Relaxed structures: Sn3SiO8

In Sn3SiO8, one O atom in 16 (next to 1 Si and 2 Sn) was replaced by N, F or Cl. All runs used one cell of 24 atoms, in which the atoms and the lattice relaxed.

N substituting for O (next to 1 Si and 2 Sn) in Sn3SiO8 (Cmmm), 1 in 16, spin-polarized, relaxed in PBEsol (Quantum ESPRESSO):
{"group": "Imm2", "cell": {"a": 6.572, "b": 12.367, "c": 6.558}, "sites": [["N", "2b", 0, 0.5, 0.722], ["O", "2a", 0, 0, 0.2817], ["O", "2a", 0, 0, 0.7173], ["O", "2b", 0, 0.5, 0.2791], ["O", "4d", 0, 0.2486, 0.6916], ["O", "4d", 0, 0.2498, 0.3072], ["O", "8e", 0.1824, 0.1106, 0.9991], ["O", "8e", 0.1837, 0.3883, 0.0014], ["Si", "2a", 0, 0, 0.9979], ["Si", "2b", 0, 0.5, 0.0073], ["Sn", "4d", 0, 0.1194, 0.4998], ["Sn", "4d", 0, 0.2496, 0.9988], ["Sn", "4d", 0, 0.3796, 0.4988]]}

F substituting for O (next to 1 Si and 2 Sn) in Sn3SiO8 (Cmmm), 1 in 16, relaxed in PBEsol (Quantum ESPRESSO):
{"group": "Imm2", "cell": {"a": 6.539, "b": 12.444, "c": 6.704}, "sites": [["F", "2a", 0, 0, 0.7072], ["O", "2a", 0, 0, 0.2912], ["O", "2b", 0, 0.5, 0.2798], ["O", "2b", 0, 0.5, 0.7211], ["O", "4d", 0, 0.2502, 0.6896], ["O", "4d", 0, 0.2542, 0.3028], ["O", "8e", 0.1802, 0.1069, 0.0021], ["O", "8e", 0.1853, 0.3902, 0.0007], ["Si", "2a", 0, 0, 0.0347], ["Si", "2b", 0, 0.5, 0.0006], ["Sn", "4d", 0, 0.126, 0.4885], ["Sn", "4d", 0, 0.2498, 0.996], ["Sn", "4d", 0, 0.3826, 0.5002]]}

Cl substituting for O (next to 1 Si and 2 Sn) in Sn3SiO8 (Cmmm), 1 in 16, relaxed in PBEsol (Quantum ESPRESSO):
{"group": "Imm2", "cell": {"a": 6.563, "b": 12.426, "c": 7.022}, "sites": [["Cl", "2a", 0, 0, 0.7251], ["O", "2a", 0, 0, 0.297], ["O", "2b", 0, 0.5, 0.3059], ["O", "2b", 0, 0.5, 0.7146], ["O", "4d", 0, 0.2486, 0.6839], ["O", "4d", 0, 0.2603, 0.2965], ["O", "8e", 0.1803, 0.1091, 0.026], ["O", "8e", 0.1824, 0.3913, 0.987], ["Si", "2a", 0, 0, 0.0563], ["Si", "2b", 0, 0.5, 0.9594], ["Sn", "4d", 0, 0.1324, 0.4705], ["Sn", "4d", 0, 0.2505, 0.9919], ["Sn", "4d", 0, 0.3819, 0.5021]]}
